Relaxed structures: PbCd3Se2Te2

In PbCd3Se2Te2, one Te atom in 8 (next to 4 Cd) was replaced by As, Sb or Bi. All runs used one cell of 32 atoms, in which the atoms and the lattice relaxed.

PbCd3Se2Te2 (Cm), relaxed in HSE06:
{"group": "Cm", "cell": {"a": 16.418, "b": 4.477, "c": 7.729, "beta": 109.26}, "sites": [["Cd", "2a", 0.2487, 0, 0.6131], ["Cd", "2a", 0.2531, 0.5, 0.1017], ["Cd", "2a", 0.4899, 0, 0.1439], ["Pb", "2a", 0.0253, 0, 0.6201], ["Se", "2a", 0.2031, 0, 0.9129], ["Se", "2a", 0.424, 0.5, 0.2268], ["Te", "2a", 0.1734, 0.5, 0.3825], ["Te", "2a", 0.4343, 0, 0.7508]]}

As substituting for Te (next to 4 Cd) in PbCd3Se2Te2 (Cm), 1 in 8, spin-polarized, relaxed in r2SCAN:
32
Lattice="-3.1593 -4.4503 7.0386 -3.1593 4.4503 7.0386 -16.3323 0 -1.0602" pbc="T T T"
Cd -4.532 0 0.596
Cd -8.572 0 0.735
Se -1.977 0 1.444
As -6.481 0 2.321
Pb -17.864 0 3.285
Cd -14.202 0 3.526
Pb -9.745 -2.255 3.927
Cd -6.057 -2.052 3.89
Cd -6.057 2.052 3.89
Pb -9.745 2.255 3.927
Te -11.606 0 4.741
Te -3.435 -2.217 5.155
Te -3.435 2.217 5.155
Se -15.89 0 5.588
Se -7.65 -2.265 6.05
Se -7.65 2.265 6.05
Cd -15.698 -2.229 7.005
Cd -15.698 2.229 7.005
Cd -7.605 0 7.397
Cd -11.945 0 7.586
Se -13.275 -2.25 8.046
Cd -3.788 -2.221 7.985
Cd -3.788 2.221 7.985
Se -13.275 2.25 8.046
Se -5.157 0 8.482
Te -17.881 -2.212 8.863
Te -17.881 2.212 8.863
Te -9.673 0 9.362
Pb -21.044 0 10.322
Cd -17.346 0 10.611
Te -14.787 0 11.888
Se -19.093 0 12.624

As substituting for Te (next to 4 Cd) in PbCd3Se2Te2 (Cm), 1 in 8, spin-polarized, relaxed in PBEsol (doubtful: this method may have relaxed the cell to another structure than the given one):
32
Lattice="-3.3884 -4.431 6.9132 -3.3884 4.431 6.9132 -16.6867 0 -0.6689" pbc="T T T"
Cd -4.529 0 0.539
Cd -8.792 0 0.955
Se -2.044 0 1.572
As -6.524 0 2.18
Cd -14.697 0 3.632
Cd -6.305 -2.045 3.704
Cd -6.305 2.045 3.704
Pb -18.555 0 3.787
Pb -10.274 -2.246 4.275
Pb -10.274 2.246 4.275
Te -12.183 0 4.934
Te -3.794 -2.212 5.134
Te -3.794 2.212 5.134
Se -16.253 0 5.749
Se -7.783 -2.252 5.897
Se -7.783 2.252 5.897
Cd -16.07 -2.22 7.162
Cd -16.07 2.22 7.162
Cd -7.81 0 7.251
Cd -12.388 0 7.752
Cd -4.086 -2.218 7.934
Cd -4.086 2.218 7.934
Se -13.702 -2.239 8.318
Se -13.702 2.239 8.318
Se -5.435 0 8.48
Te -18.376 -2.212 8.85
Te -18.376 2.212 8.85
Te -9.929 0 9.117
Cd -18.085 0 10.557
Pb -21.958 0 10.697
Te -15.615 0 11.923
Se -19.672 0 12.654

As substituting for Te (next to 4 Cd) in PbCd3Se2Te2 (Cm), 1 in 8, spin-polarized, relaxed in r2SCAN+rVV10:
32
Lattice="-2.9257 -4.4191 6.958 -2.9257 4.4191 6.958 -15.8624 0 -1.3791" pbc="T T T"
Cd -8.26 0 0.445
Cd -4.488 0 0.637
Se -1.904 0 1.322
As -6.434 0 2.38
Pb -17.129 0 2.784
Cd -13.67 0 3.328
Pb -9.183 -2.198 3.575
Pb -9.183 2.198 3.575
Cd -5.761 -2.052 3.896
Cd -5.761 2.052 3.896
Te -11.077 0 4.435
Te -3.152 -2.206 5.017
Te -3.152 2.206 5.017
Se -15.462 0 5.301
Se -7.455 -2.272 5.99
Se -7.455 2.272 5.99
Cd -15.145 -2.212 6.683
Cd -15.145 2.212 6.683
Cd -11.396 0 7.257
Cd -7.303 0 7.268
Se -12.725 -2.239 7.665
Se -12.725 2.239 7.665
Cd -3.468 -2.202 7.831
Cd -3.468 2.202 7.831
Se -4.847 0 8.292
Te -17.26 -2.191 8.599
Te -17.26 2.191 8.599
Te -9.314 0 9.284
Pb -20.055 0 9.75
Cd -16.543 0 10.343
Te -13.964 0 11.475
Se -18.402 0 12.255

Sb substituting for Te (next to 4 Cd) in PbCd3Se2Te2 (Cm), 1 in 8, relaxed in r2SCAN:
32
Lattice="-3.0538 -4.4321 7.0969 -3.0538 4.4321 7.0969 -16.2338 0 -1.2712" pbc="T T T"
Cd -8.632 0 0.377
Cd -4.449 0 0.558
Se -1.936 0 1.444
Sb -6.581 0 2.353
Pb -17.667 0 3.079
Cd -14.036 0 3.423
Pb -9.509 -2.174 3.736
Pb -9.509 2.174 3.736
Cd -5.923 -2.149 4.085
Cd -5.923 2.149 4.085
Te -11.439 0 4.622
Te -3.301 -2.225 5.247
Te -3.301 2.225 5.247
Se -15.786 0 5.441
Se -7.65 -2.255 6.116
Se -7.65 2.255 6.116
Cd -15.547 -2.208 6.874
Cd -15.547 2.208 6.874
Cd -11.789 0 7.471
Cd -7.448 0 7.457
Se -13.137 -2.224 7.932
Se -13.137 2.224 7.932
Cd -3.641 -2.202 8.085
Cd -3.641 2.202 8.085
Se -5.03 0 8.571
Te -17.673 -2.204 8.802
Te -17.673 2.204 8.802
Te -9.553 0 9.433
Pb -20.689 0 10.201
Cd -17.038 0 10.55
Te -14.438 0 11.708
Se -18.81 0 12.553

Sb substituting for Te (next to 4 Cd) in PbCd3Se2Te2 (Cm), 1 in 8, relaxed in PBEsol:
32
Lattice="-2.9294 -4.388 6.9975 -2.9294 4.388 6.9975 -15.916 0 -1.4011" pbc="T T T"
Cd -8.426 0 0.214
Cd -4.405 0 0.536
Se -1.903 0 1.38
Sb -6.524 0 2.339
Pb -17.196 0 2.823
Cd -13.719 0 3.319
Pb -9.194 -2.12 3.547
Pb -9.194 2.12 3.547
Cd -5.736 -2.136 4.031
Cd -5.736 2.136 4.031
Te -11.143 0 4.456
Te -3.143 -2.205 5.131
Te -3.143 2.205 5.131
Se -15.491 0 5.291
Se -7.496 -2.236 6.013
Se -7.496 2.236 6.013
Cd -15.205 -2.183 6.703
Cd -15.205 2.183 6.703
Cd -11.464 0 7.273
Cd -7.263 0 7.332
Se -12.796 -2.212 7.706
Se -12.796 2.212 7.706
Cd -3.484 -2.18 7.933
Cd -3.484 2.18 7.933
Se -4.861 0 8.42
Te -17.307 -2.181 8.62
Te -17.307 2.181 8.62
Te -9.325 0 9.305
Pb -20.082 0 9.856
Cd -16.581 0 10.346
Te -13.984 0 11.399
Se -18.374 0 12.304

Sb substituting for Te (next to 4 Cd) in PbCd3Se2Te2 (Cm), 1 in 8, relaxed in r2SCAN+rVV10:
32
Lattice="-2.9326 -4.4012 7.0298 -2.9326 4.4012 7.0298 -15.9805 0 -1.4274" pbc="T T T"
Cd -8.448 0 0.229
Cd -4.413 0 0.537
Se -1.9 0 1.374
Sb -6.529 0 2.35
Pb -17.264 0 2.804
Cd -13.763 0 3.33
Pb -9.236 -2.137 3.554
Pb -9.236 2.137 3.554
Cd -5.75 -2.14 4.052
Cd -5.75 2.14 4.052
Te -11.178 0 4.464
Te -3.147 -2.209 5.148
Te -3.147 2.209 5.148
Se -15.562 0 5.296
Se -7.531 -2.246 6.033
Se -7.531 2.246 6.033
Cd -15.256 -2.19 6.712
Cd -15.256 2.19 6.712
Cd -11.497 0 7.297
Cd -7.282 0 7.351
Se -12.845 -2.217 7.731
Se -12.845 2.217 7.731
Cd -3.472 -2.183 7.968
Cd -3.472 2.183 7.968
Se -4.873 0 8.446
Te -17.358 -2.188 8.647
Te -17.358 2.188 8.647
Te -9.347 0 9.344
Pb -20.159 0 9.87
Cd -16.636 0 10.39
Te -14.036 0 11.456
Se -18.454 0 12.342

Bi substituting for Te (next to 4 Cd) in PbCd3Se2Te2 (Cm), 1 in 8, relaxed in r2SCAN:
32
Lattice="-3.0277 -4.4244 7.122 -3.0277 4.4244 7.122 -16.2413 0 -1.3392" pbc="T T T"
Cd -8.703 0 0.19
Cd -4.437 0 0.524
Se -1.952 0 1.474
Bi -6.667 0 2.347
Pb -17.651 0 3.039
Cd -14.023 0 3.386
Pb -9.459 -2.13 3.688
Pb -9.459 2.13 3.688
Cd -5.877 -2.186 4.145
Cd -5.877 2.186 4.145
Te -11.429 0 4.594
Te -3.268 -2.225 5.303
Te -3.268 2.225 5.303
Se -15.768 0 5.406
Se -7.653 -2.244 6.13
Se -7.653 2.244 6.13
Cd -15.52 -2.2 6.846
Cd -15.52 2.2 6.846
Cd -11.766 0 7.446
Cd -7.404 0 7.485
Se -13.112 -2.219 7.92
Se -13.112 2.219 7.92
Cd -3.62 -2.201 8.143
Cd -3.62 2.201 8.143
Se -5.008 0 8.633
Te -17.646 -2.206 8.776
Te -17.646 2.206 8.776
Te -9.523 0 9.461
Pb -20.634 0 10.196
Cd -16.997 0 10.515
Te -14.374 0 11.612
Se -18.741 0 12.544

Bi substituting for Te (next to 4 Cd) in PbCd3Se2Te2 (Cm), 1 in 8, relaxed in PBEsol:
32
Lattice="-2.9195 -4.3899 7.0186 -2.9195 4.3899 7.0186 -15.9334 0 -1.4357" pbc="T T T"
Cd -8.485 0 0.062
Cd -4.381 0 0.482
Se -1.916 0 1.412
Bi -6.583 0 2.325
Pb -17.216 0 2.825
Cd -13.727 0 3.308
Pb -9.178 -2.088 3.525
Pb -9.178 2.088 3.525
Cd -5.708 -2.175 4.077
Cd -5.708 2.175 4.077
Te -11.154 0 4.452
Te -3.127 -2.212 5.19
Te -3.127 2.212 5.19
Se -15.495 0 5.283
Se -7.51 -2.224 6.022
Se -7.51 2.224 6.022
Cd -15.201 -2.181 6.697
Cd -15.201 2.181 6.697
Cd -11.466 0 7.275
Cd -7.242 0 7.362
Se -12.791 -2.216 7.707
Se -12.791 2.216 7.707
Cd -3.481 -2.183 7.993
Cd -3.481 2.183 7.993
Se -4.856 0 8.476
Te -17.303 -2.189 8.617
Te -17.303 2.189 8.617
Te -9.316 0 9.33
Pb -20.077 0 9.883
Cd -16.587 0 10.33
Te -13.967 0 11.32
Se -18.347 0 12.318

Bi substituting for Te (next to 4 Cd) in PbCd3Se2Te2 (Cm), 1 in 8, relaxed in r2SCAN+rVV10:
32
Lattice="-2.9286 -4.3902 7.0632 -2.9286 4.3902 7.0632 -16.0258 0 -1.4625" pbc="T T T"
Cd -8.539 0 0.087
Cd -4.389 0 0.487
Se -1.916 0 1.415
Bi -6.594 0 2.324
Pb -17.306 0 2.814
Cd -13.794 0 3.319
Pb -9.246 -2.106 3.547
Pb -9.246 2.106 3.547
Cd -5.733 -2.169 4.106
Cd -5.733 2.169 4.106
Te -11.214 0 4.474
Te -3.141 -2.204 5.216
Te -3.141 2.204 5.216
Se -15.582 0 5.292
Se -7.55 -2.228 6.047
Se -7.55 2.228 6.047
Cd -15.278 -2.182 6.719
Cd -15.278 2.182 6.719
Cd -11.521 0 7.311
Cd -7.262 0 7.392
Se -12.872 -2.211 7.76
Se -12.872 2.211 7.76
Cd -3.476 -2.18 8.038
Cd -3.476 2.18 8.038
Se -4.878 0 8.526
Te -17.383 -2.19 8.652
Te -17.383 2.19 8.652
Te -9.346 0 9.379
Pb -20.194 0 9.92
Cd -16.676 0 10.387
Te -14.058 0 11.411
Se -18.456 0 12.372

Bi substituting for Te (next to 4 Cd) in PbCd3Se2Te2 (Cm), 1 in 8, relaxed in HSE06:
32
Lattice="-3.0437 -4.4278 7.1118 -3.0437 4.4278 7.1118 -16.3877 0 -1.3631" pbc="T T T"
Cd -8.814 0 0.192
Cd -4.359 0 0.441
Se -1.954 0 1.549
Bi -6.652 0 2.249
Pb -17.843 0 3.087
Cd -14.15 0 3.322
Pb -9.585 -2.166 3.686
Pb -9.585 2.166 3.686
Cd -5.935 -2.185 4.109
Cd -5.935 2.185 4.109
Te -11.544 0 4.535
Te -3.338 -2.227 5.314
Te -3.338 2.227 5.314
Se -15.847 0 5.37
Se -7.68 -2.221 6.111
Se -7.68 2.221 6.111
Cd -15.613 -2.205 6.805
Cd -15.613 2.205 6.805
Cd -11.887 0 7.385
Cd -7.415 0 7.513
Se -13.215 -2.215 7.92
Se -13.215 2.215 7.92
Cd -3.648 -2.205 8.163
Cd -3.648 2.205 8.163
Te -17.765 -2.21 8.704
Se -5.028 0 8.672
Te -17.765 2.21 8.704
Te -9.599 0 9.419
Pb -20.857 0 10.208
Cd -17.166 0 10.438
Te -14.544 0 11.579
Se -18.859 0 12.493
